Relaxed structures: Ge2STe

One point defect at a time was put into Ge2STe: Ge vacancy (6-fold site); Ge interstitial; Te interstitial. The perfect cell has 36 atoms. Its lattice was held, and the atoms relaxed.

A neutral Ge vacancy (6-fold site) in Ge2STe (Cm), 36-atom cell, relaxed in PBE (GPAW):
35
Lattice="1.5364 6.0448 6.5234 1.5364 -6.0448 6.5234 9.667 0 -6.5486" pbc="T T T"
Te 9.678 0 -1.773
Ge 3.738 -1.887 0.029
Ge 3.738 1.887 0.029
Ge 7.5 -4.107 0.138
Ge 7.576 0 0.127
Ge 7.5 4.107 0.138
S 8.426 -2.003 1.522
S 4.676 0 1.473
S 8.426 2.003 1.522
Ge 10.318 -3.936 3.076
Ge 6.495 -2.038 3.081
Ge 2.732 0 3.058
Ge 10.226 0 3.132
Ge 6.495 2.038 3.081
Ge 10.318 3.936 3.076
Te 7.431 -4.062 4.765
Te 3.721 -2 4.783
Te 7.445 0 4.815
Te 3.721 2 4.783
Te 7.431 4.062 4.765
Te 11.195 -1.979 4.858
Te 11.195 1.979 4.858
Ge 1.681 -1.988 6.747
Ge 5.335 0 6.714
Ge 1.681 1.988 6.747
S 6.191 -1.957 8.05
S 9.786 0 7.996
S 6.191 1.957 8.05
S 2.547 0 8.106
S 2.652 -3.686 8.207
S 2.652 3.686 8.207
Ge 4.274 -2.006 9.614
Ge 4.274 2.006 9.614
Ge 7.706 0 9.655
Te 5.19 0 11.495

A neutral Ge interstitial in Ge2STe (Cm), 36-atom cell, relaxed in PBE (GPAW):
37
Lattice="1.5364 6.0448 6.5234 1.5364 -6.0448 6.5234 9.667 0 -6.5486" pbc="T T T"
Ge 8.364 -0.728 -4.176
Ge 8.9 1.885 -3.227
Te 2.269 -0.033 -1.482
Te 9.745 4.029 -1.457
Te 9.881 -4.047 -1.386
Te 9.883 0.018 -1.383
Ge 7.396 -3.811 0.006
Ge 7.4 -0.201 0.016
Ge 3.702 -2.007 0.113
Ge 3.844 1.941 0.152
Ge 0.095 0.231 0.264
S 7.916 2.084 1.3
S 8.277 -2.01 1.495
S 4.795 0.074 1.62
S 1.761 -2.025 1.74
S 1.17 2.007 1.734
Ge 9.929 2.729 2.317
Ge 2.756 -3.879 3.074
Ge 6.34 -2.01 3.058
Ge 2.759 -0.158 3.075
Ge 6.152 2.05 3.073
Ge 2.772 4.027 3.231
Ge 10.441 0.13 3.291
Te 7.665 4.037 4.566
Te 7.4 -4.087 4.684
Te 7.405 0.058 4.684
Te 3.812 -2.019 4.994
Te 3.816 2.043 5.029
Ge 8.779 -2.011 6.353
Ge 5.379 0.065 6.674
Ge 1.65 1.781 6.773
Ge 1.785 -2.018 6.893
S 9.445 -0.069 7.822
S 6.338 1.923 8.149
S 6.202 -2.014 8.182
S 2.713 0.006 8.255
Ge 7.662 -0.007 9.579

A neutral Te interstitial in Ge2STe (Cm), 36-atom cell, relaxed in PBE (GPAW):
37
Lattice="1.5364 6.0448 6.5234 1.5364 -6.0448 6.5234 9.667 0 -6.5486" pbc="T T T"
Te 9.534 -0.006 -1.862
Te 5.958 2.007 -1.511
Ge 10.97 -5.815 -0.046
Ge 10.97 1.785 -0.046
Ge 7.489 -4.007 0.071
Ge 11.032 -2.015 0.12
Ge 7.489 -0.023 0.071
Ge 7.531 4.03 0.135
Ge 3.91 2.165 0.339
Ge 3.963 -2.015 0.506
S 8.4 -2.015 1.595
S 8.421 2.04 1.616
S 5.17 -3.879 1.72
S 5.17 -0.151 1.72
S 4.956 4.03 1.777
Ge 3.028 0.724 2.53
Te 2.234 -2.015 2.961
Ge 9.778 4.03 2.998
Ge 9.908 -3.997 3.09
Ge 6.414 -2.015 3.125
Ge 9.908 -0.033 3.09
Ge 6.501 -6.02 3.18
Ge 6.501 1.99 3.18
Ge 2.942 4.03 3.356
Te 11.119 -2.015 4.72
Te 11.071 2.021 4.662
Te 3.781 -5.977 5.034
Te 7.495 0.008 5.012
Te 3.781 1.947 5.034
Te 7.473 4.03 4.95
Te 3.954 -2.015 5.461
Ge 5.446 -0.15 6.862
S 1.908 4.03 7.788
S 2.079 -3.997 8.019
S 2.079 -0.033 8.019
S 9.957 -0.025 8.139
Ge 4.564 1.291 9.053
